Computed properties of AuSbS3 (Cmc21)

This crystal was modelled from InAsS3 (Cmc21) by replacing As by Sb, then replacing In by Au.

We optimised the atoms and lattice with plane-wave rVV10 in the DFT code, keeping the symmetry. We then ran the hybrid HISS on the result. For comparison we relaxed it with the hybrid HSE06+D3(BJ) and r2SCAN+D3(BJ).

Computing times, on virtual CPUs of a shared AMD EPYC server
Method | k-points | One run
rVV10 | 8×5×8 | 2.2 min on 1 CPU
r2SCAN+D3(BJ) | 8×5×8 | 2 min on 1 CPU
HISS | 5×3×5 | 2 min on 2 CPUs
HSE06+D3(BJ) | 8×5×8 | 71 s on 12 CPUs
One run is the wall time to compute the 10-atom cell from scratch, at fixed geometry with those k-points, plus any analysis of its bands, orbitals and charges, which differs between methods.

Spin-orbit coupling is left out of the properties listed below, though the crystal holds Sb. The formation energy's elemental references include the S8 molecule. HSE06+D3(BJ): In tests on layered crystals, this functional made a layer's own lattice about 1% too small, and put the layers about 3% too close. HISS is a doubly range-separated hybrid on PBE, with exact exchange only at middle range. The geometry comes from the rVV10 functional, which tends to make lattice constants too large, by up to about 3%.

The crystal is orthorhombic (Cmc21). Its primitive cell in POSCAR format:
AuSbS3
1.0
0 0 -3.6382
0 -7.1031 0
-9.6931 0 -1.8191
S Sb Au
6 2 2
Direct
0.0636 0.8972 0.8728
0.9364 0.3972 0.1272
0.2859 0.1089 0.4281
0.7141 0.6089 0.5719
0.4164 0.8378 0.1671
0.5836 0.3378 0.8329
0.3558 0.4963 0.2885
0.6442 0.9963 0.7115
0.1489 0.4728 0.7022
0.8511 0.9728 0.2978

Sb has 3 S at 2.50 to 2.70 Å; Au has 4 S at 2.42 Å.

Property | rVV10 | HSE06+D3(BJ) | r2SCAN+D3(BJ) | HISS
Band gap (eV) | 0.28 | 0.85 | 0.57 | 1.13
Formation energy (eV/atom) | −0.217 | −0.173 | −0.217 | n/a
Volume per atom (Å³) | 25.05 | 22.75 | 24.37 | n/a
Harmonic-mean hole mass (m_e) | n/a | 0.95 | 1.52 | n/a
Highest TO phonon at Γ (cm⁻¹) | 337 | n/a | 366 | n/a

At 0 K, rVV10 finds no imaginary vibration at the zone centre, though r2SCAN+D3(BJ) finds a vibration that is very soft or unstable.